Relaxed structures: MgLa2SiO6

Biaxial strain was applied to MgLa2SiO6 in the (001) plane. Positive strain is tensile. Indices refer to the conventional cell of the ordered crystal (I4/m). The atoms and the rest of the lattice relaxed, so that the only stress is the imposed one.

MgLa2SiO6 (I4/m), relaxed in mBEEF (VASP):
{"group": "I4/m", "cell": {"a": 5.375, "c": 7.646}, "sites": [["La", "4d", 0, 0.5, 0.25], ["Mg", "2b", 0, 0, 0.5], ["O", "4e", 0, 0, 0.2339], ["O", "8h", 0.1946, 0.2726, 0], ["Si", "2a", 0, 0, 0]]}

MgLa2SiO6 (I4/m), relaxed in PBEsol+D3(BJ) (SIESTA):
{"group": "I4/m", "cell": {"a": 5.321, "c": 7.578}, "sites": [["La", "4d", 0, 0.5, 0.25], ["Mg", "2b", 0, 0, 0.5], ["O", "4e", 0, 0, 0.2356], ["O", "8h", 0.2057, 0.2654, 0], ["Si", "2a", 0, 0, 0]]}

MgLa2SiO6 (I4/m), -2.4% biaxial strain in the (001) plane, relaxed in r2SCAN (our DFT code):
{"group": "I4/m", "cell": {"a": 5.246, "c": 7.79}, "sites": [["La", "4d", 0, 0.5, 0.25], ["Mg", "2b", 0, 0, 0.5], ["O", "4e", 0, 0, 0.2345], ["O", "8h", 0.2028, 0.2676, 0], ["Si", "2a", 0, 0, 0]]}

MgLa2SiO6 (I4/m), -2.4% biaxial strain in the (001) plane, relaxed in PBEsol (our DFT code):
{"group": "I4/m", "cell": {"a": 5.222, "c": 7.77}, "sites": [["La", "4d", 0, 0.5, 0.25], ["Mg", "2b", 0, 0, 0.5], ["O", "4e", 0, 0, 0.2349], ["O", "8h", 0.1984, 0.2728, 0], ["Si", "2a", 0, 0, 0]]}

MgLa2SiO6 (I4/m), -2.4% biaxial strain in the (001) plane, relaxed in mBEEF (VASP):
{"group": "I4/m", "cell": {"a": 5.246, "c": 7.786}, "sites": [["La", "4d", 0, 0.5, 0.25], ["Mg", "2b", 0, 0, 0.5], ["O", "4e", 0, 0, 0.234], ["O", "8h", 0.195, 0.2742, 0], ["Si", "2a", 0, 0, 0]]}

MgLa2SiO6 (I4/m), -2.4% biaxial strain in the (001) plane, relaxed in HSE06 (VASP):
{"group": "I4/m", "cell": {"a": 5.23, "c": 7.772}, "sites": [["La", "4d", 0, 0.5, 0.25], ["Mg", "2b", 0, 0, 0.5], ["O", "4e", 0, 0, 0.2344], ["O", "8h", 0.1992, 0.2709, 0], ["Si", "2a", 0, 0, 0]]}

MgLa2SiO6 (I4/m), -1.2% biaxial strain in the (001) plane, relaxed in r2SCAN (our DFT code):
{"group": "I4/m", "cell": {"a": 5.31, "c": 7.717}, "sites": [["La", "4d", 0, 0.5, 0.25], ["Mg", "2b", 0, 0, 0.5], ["O", "4e", 0, 0, 0.2344], ["O", "8h", 0.2037, 0.2658, 0], ["Si", "2a", 0, 0, 0]]}

MgLa2SiO6 (I4/m), -1.2% biaxial strain in the (001) plane, relaxed in PBEsol (our DFT code):
{"group": "I4/m", "cell": {"a": 5.287, "c": 7.699}, "sites": [["La", "4d", 0, 0.5, 0.25], ["Mg", "2b", 0, 0, 0.5], ["O", "4e", 0, 0, 0.2349], ["O", "8h", 0.1992, 0.2711, 0], ["Si", "2a", 0, 0, 0]]}

MgLa2SiO6 (I4/m), -1.2% biaxial strain in the (001) plane, relaxed in mBEEF (VASP):
{"group": "I4/m", "cell": {"a": 5.31, "c": 7.714}, "sites": [["La", "4d", 0, 0.5, 0.25], ["Mg", "2b", 0, 0, 0.5], ["O", "4e", 0, 0, 0.234], ["O", "8h", 0.1949, 0.2733, 0], ["Si", "2a", 0, 0, 0]]}

MgLa2SiO6 (I4/m), -1.2% biaxial strain in the (001) plane, relaxed in HSE06 (VASP):
{"group": "I4/m", "cell": {"a": 5.295, "c": 7.701}, "sites": [["La", "4d", 0, 0.5, 0.25], ["Mg", "2b", 0, 0, 0.5], ["O", "4e", 0, 0, 0.2343], ["O", "8h", 0.1998, 0.2694, 0], ["Si", "2a", 0, 0, 0]]}

MgLa2SiO6 (I4/m), +1.2% biaxial strain in the (001) plane, relaxed in r2SCAN (our DFT code):
{"group": "I4/m", "cell": {"a": 5.439, "c": 7.587}, "sites": [["La", "4d", 0, 0.5, 0.25], ["Mg", "2b", 0, 0, 0.5], ["O", "4e", 0, 0, 0.2344], ["O", "8h", 0.203, 0.2644, 0], ["Si", "2a", 0, 0, 0]]}

MgLa2SiO6 (I4/m), +1.2% biaxial strain in the (001) plane, relaxed in PBEsol (our DFT code):
{"group": "I4/m", "cell": {"a": 5.415, "c": 7.572}, "sites": [["La", "4d", 0, 0.5, 0.25], ["Mg", "2b", 0, 0, 0.5], ["O", "4e", 0, 0, 0.2348], ["O", "8h", 0.1986, 0.2697, 0], ["Si", "2a", 0, 0, 0]]}

MgLa2SiO6 (I4/m), +1.2% biaxial strain in the (001) plane, relaxed in mBEEF (VASP):
{"group": "I4/m", "cell": {"a": 5.439, "c": 7.585}, "sites": [["La", "4d", 0, 0.5, 0.25], ["Mg", "2b", 0, 0, 0.5], ["O", "4e", 0, 0, 0.2339], ["O", "8h", 0.193, 0.273, 0], ["Si", "2a", 0, 0, 0]]}

MgLa2SiO6 (I4/m), +1.2% biaxial strain in the (001) plane, relaxed in HSE06 (VASP):
{"group": "I4/m", "cell": {"a": 5.423, "c": 7.576}, "sites": [["La", "4d", 0, 0.5, 0.25], ["Mg", "2b", 0, 0, 0.5], ["O", "4e", 0, 0, 0.2343], ["O", "8h", 0.1986, 0.2683, 0], ["Si", "2a", 0, 0, 0]]}

MgLa2SiO6 (I4/m), +2.4% biaxial strain in the (001) plane, relaxed in r2SCAN (our DFT code):
{"group": "I4/m", "cell": {"a": 5.504, "c": 7.531}, "sites": [["La", "4d", 0, 0.5, 0.25], ["Mg", "2b", 0, 0, 0.5], ["O", "4e", 0, 0, 0.2344], ["O", "8h", 0.2014, 0.2647, 0], ["Si", "2a", 0, 0, 0]]}

MgLa2SiO6 (I4/m), +2.4% biaxial strain in the (001) plane, relaxed in PBEsol (our DFT code):
{"group": "I4/m", "cell": {"a": 5.479, "c": 7.518}, "sites": [["La", "4d", 0, 0.5, 0.25], ["Mg", "2b", 0, 0, 0.5], ["O", "4e", 0, 0, 0.2349], ["O", "8h", 0.1971, 0.2699, 0], ["Si", "2a", 0, 0, 0]]}

MgLa2SiO6 (I4/m), +2.4% biaxial strain in the (001) plane, relaxed in mBEEF (VASP):
{"group": "I4/m", "cell": {"a": 5.504, "c": 7.527}, "sites": [["La", "4d", 0, 0.5, 0.25], ["Mg", "2b", 0, 0, 0.5], ["O", "4e", 0, 0, 0.2339], ["O", "8h", 0.1913, 0.2734, 0], ["Si", "2a", 0, 0, 0]]}

MgLa2SiO6 (I4/m), +2.4% biaxial strain in the (001) plane, relaxed in HSE06 (VASP):
{"group": "I4/m", "cell": {"a": 5.488, "c": 7.52}, "sites": [["La", "4d", 0, 0.5, 0.25], ["Mg", "2b", 0, 0, 0.5], ["O", "4e", 0, 0, 0.2344], ["O", "8h", 0.1969, 0.2687, 0], ["Si", "2a", 0, 0, 0]]}

MgLa2SiO6 (I4/m), +2.4% biaxial strain in the (001) plane, relaxed in PBEsol+D3(BJ) (SIESTA):
{"group": "I4/m", "cell": {"a": 5.45, "c": 7.471}, "sites": [["La", "4d", 0, 0.5, 0.25], ["Mg", "2b", 0, 0, 0.5], ["O", "4e", 0, 0, 0.2356], ["O", "8h", 0.2047, 0.2642, 0], ["Si", "2a", 0, 0, 0]]}

MgLa2SiO6 (I4/m), +2.4% biaxial strain in the (001) plane, other dimensions held, relaxed in r2SCAN (our DFT code):
{"group": "I4/m", "cell": {"a": 5.504, "c": 7.65}, "sites": [["La", "4d", 0, 0.5, 0.25], ["Mg", "2b", 0, 0, 0.5], ["O", "4e", 0, 0, 0.2336], ["O", "8h", 0.1977, 0.2675, 0], ["Si", "2a", 0, 0, 0]]}

MgLa2SiO6 (I4/m), +2.4% biaxial strain in the (001) plane, other dimensions held, relaxed in PBEsol (our DFT code):
{"group": "I4/m", "cell": {"a": 5.479, "c": 7.633}, "sites": [["La", "4d", 0, 0.5, 0.25], ["Mg", "2b", 0, 0, 0.5], ["O", "4e", 0, 0, 0.2341], ["O", "8h", 0.1936, 0.2725, 0], ["Si", "2a", 0, 0, 0]]}

MgLa2SiO6 (I4/m), +2.4% biaxial strain in the (001) plane, other dimensions held, relaxed in mBEEF (VASP):
{"group": "I4/m", "cell": {"a": 5.504, "c": 7.646}, "sites": [["La", "4d", 0, 0.5, 0.25], ["Mg", "2b", 0, 0, 0.5], ["O", "4e", 0, 0, 0.2332], ["O", "8h", 0.1889, 0.275, 0], ["Si", "2a", 0, 0, 0]]}

MgLa2SiO6 (I4/m), +2.4% biaxial strain in the (001) plane, other dimensions held, relaxed in HSE06 (VASP):
{"group": "I4/m", "cell": {"a": 5.488, "c": 7.635}, "sites": [["La", "4d", 0, 0.5, 0.25], ["Mg", "2b", 0, 0, 0.5], ["O", "4e", 0, 0, 0.2336], ["O", "8h", 0.1936, 0.2711, 0], ["Si", "2a", 0, 0, 0]]}
